CaMgSe2 (Cmcm)

This crystal was derived from CaMgS2 (Cmcm) by replacing S by Se.

The geometry is from HSE06 (our DFT code, 420 eV cutoff) under symmetry constraints. Values from r2SCAN (our DFT code), the machine-learned potential SevenNet-0+D3(BJ) and revTPSS (VASP) follow a separate relaxation.

Computing times, on virtual CPUs of a shared AMD EPYC server
Method | k-points | One run
HSE06 (our DFT code) | 6×4×6 | 48 s on 4 CPUs
r2SCAN (our DFT code) | 6×4×6 | 50 s on 1 CPU
revTPSS (VASP) | 6×4×6 | not given
TM (VASP) | 6×4×6 | not given
DD-r2SCANH (our DFT code) | 3×3×3 | 68 s on 1 CPU
SevenNet-0+D3(BJ) | n/a | under 1 s on 1 CPU
One run is the wall time to compute the 8-atom cell from scratch, at fixed geometry with those k-points, plus any analysis of its bands, orbitals and charges, which differs between methods. One run of DD-r2SCANH (our DFT code) leaves out the run for its permittivity.

data_CaMgSe2
_symmetry_space_group_name_H-M 'Cmcm'
_symmetry_Int_Tables_number 63
_cell_length_a 4.262
_cell_length_b 16.594
_cell_length_c 5.781
_cell_angle_alpha 90
_cell_angle_beta 90
_cell_angle_gamma 90
loop_
_atom_site_label
_atom_site_fract_x
_atom_site_fract_y
_atom_site_fract_z
Mg1 0 0.5812 0.25
Se1 0 0.4284 0.25
Se2 0 0.1812 0.25
Ca1 0 0.1839 0.75

Ca has 6 Se at 2.83 to 3.09 Å; Mg has 5 Se at 2.54 to 2.89 Å.

At 0 K, HSE06 finds it unstable, with imaginary vibration at the zone centre (down to 41i cm⁻¹).

Property | HSE06 | r2SCAN | SevenNet-0+D3(BJ) | revTPSS
Band gap (eV) | 3.11 | 2.94 | n/a | 2.47
Formation energy (eV/atom) | −1.729 | −1.812 | −1.613 | −1.666
Volume per atom (Å³) | 25.55 | 25.48 | 24.74 | 25.56
Harmonic-mean electron mass (m_e) | n/a | 0.324 | n/a | 0.248
Harmonic-mean hole mass (m_e) | n/a | 0.44 | n/a | n/a

In HSE06 the gap is direct. The hybrid DD-r2SCANH in our DFT code disagrees on the band gap, giving 3.95 eV.